Trigonal Ga2Al5P2As5 from first principles

The starting structure is that of AlAs (F-43m), with 2/7 of the As replaced by P and 2/7 of the Al replaced by Ga in one ordered arrangement.

The geometry is from PBE (VASP, 450 eV cutoff) under symmetry constraints. Values from the machine-learned potential PET-MAD-S 1.6 follow a separate relaxation.

Computing times, on virtual CPUs of a shared server
Method | k-points | One run
PBE (VASP) | 7×7×7 | 3.5 min on 2 CPUs
PET-MAD-S 1.6 | n/a | under 1 s on 1 CPU
One run is the wall time to compute the 14-atom cell from scratch, at fixed geometry with those k-points, plus any analysis of its bands, orbitals and charges, which differs between methods.

The formation energy's elemental references include orthorhombic P.

Trigonal, R3m (No. 160, hexagonal axes), with a = 4.010 Å, c = 68.733 Å
Al 3a (0, 0, 0.0021), 3a (0, 0, 0.7143), 3a (0, 0, 0.4265), 3a (0, 0, 0.1416), 3a (0, 0, 0.5719)
P 3a (0, 0, 0.6795), 3a (0, 0, 0.3918)
Ga 3a (0, 0, 0.8567), 3a (0, 0, 0.2869)
As 3a (0, 0, 0.1055), 3a (0, 0, 0.8205), 3a (0, 0, 0.5358), 3a (0, 0, 0.2508), 3a (0, 0, 0.9661)

Ga has 4 As at 2.47 to 2.49 Å.

At 0 K, PET-MAD-S 1.6 finds no imaginary vibration in a supercell of 56 atoms.

Band gap (eV): PBE gives 1.13
Formation energy (eV/atom): PBE gives −0.478, PET-MAD-S 1.6 gives −0.594
Volume per atom (Å³): PBE gives 22.79, PET-MAD-S 1.6 gives 22.18
Bulk modulus (GPa): PET-MAD-S 1.6 gives 70
Harmonic-mean electron mass (m_e): PBE gives 0.094
Harmonic-mean hole mass (m_e): PBE gives 0.22

In PBE the gap is direct; the valence edge is mainly As p; the conduction edge is mainly Ga s and As s. Local-orbital PBE in the program SIESTA disagrees on the harmonic-mean electron mass, giving 0.379 m_e. Local-orbital revPBE+D3(BJ) in the program CP2K has no result, as its relaxation didn't settle in 14 steps.